Relaxed structures: GaSb

In GaSb, a fraction x of the Ga atoms was replaced by Al. Every composition used one cell of 4 atoms with 2 of these sites, and the atoms and the lattice relaxed.

GaSb (I-4m2), relaxed in PBE (VASP):
{"group": "I-4m2", "cell": {"a": 4.4, "c": 6.204}, "sites": [["Ga", "2a", 0, 0, 0], ["Sb", "2d", 0, 0.5, 0.75]]}

AlGaSb2 (P-4m2), relaxed in PBE (VASP):
{"group": "P-4m2", "cell": {"a": 4.404, "c": 6.215}, "sites": [["Al", "1a", 0, 0, 0], ["Ga", "1c", 0.5, 0.5, 0.5], ["Sb", "2g", 0, 0.5, 0.7498]]}

AlSb (I-4m2), relaxed in PBE (VASP):
{"group": "I-4m2", "cell": {"a": 4.409, "c": 6.227}, "sites": [["Al", "2a", 0, 0, 0], ["Sb", "2d", 0, 0.5, 0.75]]}
